Relaxed structures: C8H6N2O2Te4

Biaxial strain was applied to C8H6N2O2Te4 in the (010) plane. Positive strain is tensile. The atoms and the rest of the lattice relaxed, so that the only stress is the imposed one.

C8H6N2O2Te4 (P-1), relaxed in r2SCAN+D3(BJ):
{"group": "P-1", "cell": {"a": 4.201, "b": 6.847, "c": 11.626, "alpha": 76.58, "beta": 87.72, "gamma": 80.25}, "sites": [["C", "2i", 0.0578, 0.5028, 0.7456], ["C", "2i", 0.1948, 0.132, 0.8239], ["C", "2i", 0.4147, 0.4953, 0.5513], ["C", "2i", 0.4149, 0.3044, 0.6355], ["H", "2i", 0.0537, 0.896, 0.1686], ["H", "2i", 0.2733, 0.1487, 0.9089], ["H", "2i", 0.3509, 0.0072, 0.7968], ["N", "2i", 0.2154, 0.3177, 0.7341], ["O", "2i", 0.4233, 0.8582, 0.3773], ["Te", "2i", 0.1444, 0.7383, 0.6042], ["Te", "2i", 0.2259, 0.4403, 0.1155]]}

C8H6N2O2Te4 (P-1), relaxed in rVV10:
{"group": "P-1", "cell": {"a": 4.166, "b": 6.806, "c": 11.832, "alpha": 76.75, "beta": 87.39, "gamma": 80.48}, "sites": [["C", "2i", 0.0567, 0.5054, 0.7456], ["C", "2i", 0.1959, 0.1307, 0.8236], ["C", "2i", 0.4148, 0.495, 0.5512], ["C", "2i", 0.4154, 0.3039, 0.635], ["H", "2i", 0.055, 0.9009, 0.1686], ["H", "2i", 0.273, 0.1503, 0.9074], ["H", "2i", 0.3576, 0.0045, 0.7975], ["N", "2i", 0.2152, 0.3182, 0.734], ["O", "2i", 0.4206, 0.8621, 0.3777], ["Te", "2i", 0.1428, 0.7444, 0.6038], ["Te", "2i", 0.232, 0.4348, 0.1149]]}

C8H6N2O2Te4 (P-1), -3% biaxial strain in the (010) plane, relaxed in r2SCAN+D3(BJ):
{"group": "P-1", "cell": {"a": 4.115, "b": 6.95, "c": 11.199, "alpha": 76.99, "beta": 87.99, "gamma": 79.61}, "sites": [["C", "2i", 0.0581, 0.5148, 0.7517], ["C", "2i", 0.1706, 0.1471, 0.8306], ["C", "2i", 0.4064, 0.3103, 0.6382], ["C", "2i", 0.413, 0.4968, 0.553], ["H", "2i", 0.0886, 0.8681, 0.1605], ["H", "2i", 0.2641, 0.1545, 0.9191], ["H", "2i", 0.3132, 0.0204, 0.7993], ["N", "2i", 0.2043, 0.3284, 0.7395], ["O", "2i", 0.4338, 0.8532, 0.3756], ["Te", "2i", 0.1499, 0.7427, 0.6061], ["Te", "2i", 0.2448, 0.4224, 0.1091]]}

C8H6N2O2Te4 (P-1), -3% biaxial strain in the (010) plane, relaxed in rVV10:
{"group": "P-1", "cell": {"a": 4.046, "b": 6.942, "c": 11.463, "alpha": 77.4, "beta": 87.43, "gamma": 79.58}, "sites": [["C", "2i", 0.0647, 0.5212, 0.753], ["C", "2i", 0.1744, 0.1508, 0.8298], ["C", "2i", 0.4079, 0.3122, 0.6372], ["C", "2i", 0.4142, 0.4974, 0.553], ["H", "2i", 0.0907, 0.8658, 0.1605], ["H", "2i", 0.2687, 0.1604, 0.9164], ["H", "2i", 0.3221, 0.0226, 0.7992], ["N", "2i", 0.2083, 0.3327, 0.7396], ["O", "2i", 0.4328, 0.8548, 0.3775], ["Te", "2i", 0.154, 0.7501, 0.6067], ["Te", "2i", 0.2515, 0.4134, 0.1085]]}

C8H6N2O2Te4 (P-1), -1.5% biaxial strain in the (010) plane, relaxed in r2SCAN+D3(BJ):
{"group": "P-1", "cell": {"a": 4.179, "b": 6.889, "c": 11.369, "alpha": 76.9, "beta": 88.0, "gamma": 80.0}, "sites": [["C", "2i", 0.0559, 0.5086, 0.7484], ["C", "2i", 0.1818, 0.1392, 0.8275], ["C", "2i", 0.41, 0.3071, 0.637], ["C", "2i", 0.4136, 0.4959, 0.5521], ["H", "2i", 0.0707, 0.8826, 0.1645], ["H", "2i", 0.2676, 0.1519, 0.9145], ["H", "2i", 0.3309, 0.0132, 0.7983], ["N", "2i", 0.2084, 0.3227, 0.7367], ["O", "2i", 0.4289, 0.856, 0.3761], ["Te", "2i", 0.1462, 0.7404, 0.605], ["Te", "2i", 0.236, 0.4315, 0.1122]]}

C8H6N2O2Te4 (P-1), -1.5% biaxial strain in the (010) plane, relaxed in rVV10:
{"group": "P-1", "cell": {"a": 4.108, "b": 6.873, "c": 11.637, "alpha": 77.16, "beta": 87.44, "gamma": 80.06}, "sites": [["C", "2i", 0.0584, 0.5138, 0.749], ["C", "2i", 0.1831, 0.1413, 0.8264], ["C", "2i", 0.4104, 0.3082, 0.636], ["C", "2i", 0.4142, 0.4963, 0.5521], ["H", "2i", 0.0744, 0.8838, 0.1657], ["H", "2i", 0.266, 0.157, 0.9119], ["H", "2i", 0.3402, 0.014, 0.7987], ["N", "2i", 0.2098, 0.3258, 0.7365], ["O", "2i", 0.4282, 0.8584, 0.3778], ["Te", "2i", 0.1481, 0.7475, 0.6053], ["Te", "2i", 0.2428, 0.4233, 0.1116]]}

C8H6N2O2Te4 (P-1), +1.5% biaxial strain in the (010) plane, relaxed in r2SCAN+D3(BJ):
{"group": "P-1", "cell": {"a": 4.306, "b": 6.781, "c": 11.695, "alpha": 76.34, "beta": 88.02, "gamma": 80.53}, "sites": [["C", "2i", 0.0589, 0.4933, 0.7426], ["C", "2i", 0.2076, 0.12, 0.8214], ["C", "2i", 0.4152, 0.4936, 0.5506], ["C", "2i", 0.4201, 0.2995, 0.6347], ["H", "2i", 0.0321, 0.9138, 0.1724], ["H", "2i", 0.2784, 0.1392, 0.9063], ["H", "2i", 0.3669, 0.9965, 0.7956], ["N", "2i", 0.2218, 0.3089, 0.7319], ["O", "2i", 0.4159, 0.8622, 0.3773], ["Te", "2i", 0.1389, 0.7343, 0.6022], ["Te", "2i", 0.2161, 0.4535, 0.1191]]}

C8H6N2O2Te4 (P-1), +1.5% biaxial strain in the (010) plane, relaxed in rVV10:
{"group": "P-1", "cell": {"a": 4.233, "b": 6.741, "c": 11.971, "alpha": 76.41, "beta": 87.45, "gamma": 80.8}, "sites": [["C", "2i", 0.0585, 0.4968, 0.7431], ["C", "2i", 0.2097, 0.1196, 0.8213], ["C", "2i", 0.4157, 0.4936, 0.5506], ["C", "2i", 0.4211, 0.2995, 0.6342], ["H", "2i", 0.0347, 0.9175, 0.1712], ["H", "2i", 0.2815, 0.1418, 0.9041], ["H", "2i", 0.3744, 0.9947, 0.7963], ["N", "2i", 0.2225, 0.3103, 0.732], ["O", "2i", 0.4129, 0.8659, 0.378], ["Te", "2i", 0.1388, 0.7412, 0.6024], ["Te", "2i", 0.2207, 0.4466, 0.1178]]}

C8H6N2O2Te4 (P-1), +3% biaxial strain in the (010) plane, relaxed in r2SCAN+D3(BJ):
{"group": "P-1", "cell": {"a": 4.37, "b": 6.706, "c": 11.894, "alpha": 75.85, "beta": 88.0, "gamma": 80.98}, "sites": [["C", "2i", 0.0652, 0.4841, 0.7397], ["C", "2i", 0.2231, 0.1078, 0.8189], ["C", "2i", 0.4165, 0.4921, 0.5497], ["C", "2i", 0.4266, 0.2945, 0.6338], ["H", "2i", 0.0119, 0.929, 0.1731], ["H", "2i", 0.2962, 0.1278, 0.9017], ["H", "2i", 0.3794, 0.9845, 0.7929], ["N", "2i", 0.2315, 0.3002, 0.7299], ["O", "2i", 0.4082, 0.8663, 0.3777], ["Te", "2i", 0.137, 0.7311, 0.6001], ["Te", "2i", 0.2019, 0.4673, 0.1231]]}

C8H6N2O2Te4 (P-1), +3% biaxial strain in the (010) plane, other dimensions held, relaxed in r2SCAN+D3(BJ):
{"group": "P-1", "cell": {"a": 4.37, "b": 6.85, "c": 11.894, "alpha": 75.97, "beta": 88.0, "gamma": 79.97}, "sites": [["C", "2i", 0.0639, 0.4885, 0.7392], ["C", "2i", 0.2219, 0.1179, 0.8171], ["C", "2i", 0.4159, 0.4931, 0.5495], ["C", "2i", 0.4257, 0.2992, 0.633], ["H", "2i", 0.0136, 0.9158, 0.176], ["H", "2i", 0.2935, 0.1362, 0.9003], ["H", "2i", 0.3801, 0.996, 0.7912], ["N", "2i", 0.2304, 0.3067, 0.7288], ["O", "2i", 0.4088, 0.86, 0.3788], ["Te", "2i", 0.1354, 0.7301, 0.6002], ["Te", "2i", 0.2041, 0.4616, 0.1239]]}

C8H6N2O2Te4 (P-1), +3% biaxial strain in the (010) plane, other dimensions held, relaxed in rVV10:
{"group": "P-1", "cell": {"a": 4.296, "b": 6.821, "c": 12.174, "alpha": 76.45, "beta": 87.43, "gamma": 80.19}, "sites": [["C", "2i", 0.0628, 0.4933, 0.7396], ["C", "2i", 0.2226, 0.1198, 0.8153], ["C", "2i", 0.4163, 0.4933, 0.5496], ["C", "2i", 0.4257, 0.3003, 0.6316], ["H", "2i", 0.0172, 0.9177, 0.1775], ["H", "2i", 0.2921, 0.1415, 0.8968], ["H", "2i", 0.388, 0.997, 0.7902], ["N", "2i", 0.2301, 0.3096, 0.7281], ["O", "2i", 0.4078, 0.8626, 0.381], ["Te", "2i", 0.1355, 0.7369, 0.6013], ["Te", "2i", 0.2079, 0.453, 0.1222]]}
